Hf4V2Ge5 (Ibam)

This crystal was modelled from Ti4V2Ge5 (Ibam) by replacing Ti by Hf.

The DFT code relaxed the cell in r2SCAN, with the DFT code's soft PAW datasets, plane waves to 500 eV, Gaussian smearing of 0.1 eV. A copy was also relaxed with PBEsol and the machine-learned potential PET-OMat-S.

Computing times, on virtual CPUs of a shared Intel Xeon server
Method | k-points | One run
r2SCAN | 7×7×7 | 3.7 min on 6 CPUs
PBEsol | 7×7×7 | 2.4 min on 4 CPUs
r2SCAN+rVV10 | 7×7×7 | 2.2 min on 6 CPUs
PET-OMat-S | n/a | under 1 s on 1 CPU
One run is the wall time to compute the 22-atom cell from scratch, at fixed geometry with those k-points, plus any analysis of its bands, orbitals and charges, which differs between methods.

The density of states is a broadened average over interpolated bands, and can be 20% or more from the value at the Fermi level itself.

The crystal is orthorhombic (Ibam). Its primitive cell in extended XYZ format, in Å:
22
Lattice="0 0 5.2495 8.1746 0 0 -4.0873 8.5977 2.6248" pbc="T T T"
Hf 0.89 2.5 2.625
Hf 3.197 6.098 5.25
Hf 4.977 6.098 2.625
Hf -0.89 2.5 5.249
Hf 1.905 7.531 2.625
Hf 2.182 1.067 5.25
Hf 5.992 1.067 2.625
Hf -1.905 7.531 5.25
V 0 5.261 3.937
V 4.087 3.337 3.937
V 4.087 3.337 1.312
V 0 5.261 6.562
Ge 0 0 3.937
Ge 0 0 1.312
Ge 4.886 1.314 5.25
Ge -0.799 7.284 2.625
Ge 0.799 7.284 5.25
Ge 3.288 1.314 2.625
Ge 5.754 4.908 5.25
Ge -1.667 3.69 2.625
Ge 1.667 3.69 5.25
Ge 2.42 4.908 2.625

At 0 K, PET-OMat-S finds no imaginary vibration in a supercell of 44 atoms.

Property | r2SCAN | PBEsol | PET-OMat-S
Formation energy (eV/atom) | −0.658 | −0.689 | −0.613
Volume per atom (Å³) | 16.77 | 16.44 | 17.05
Bulk modulus (GPa) | n/a | n/a | 139
Density of states within 0.4 eV of E_F (states/eV per atom) | 0.48 | 0.52 | n/a

It has no band gap in r2SCAN, and the states at the Fermi level are mainly Hf d and V d.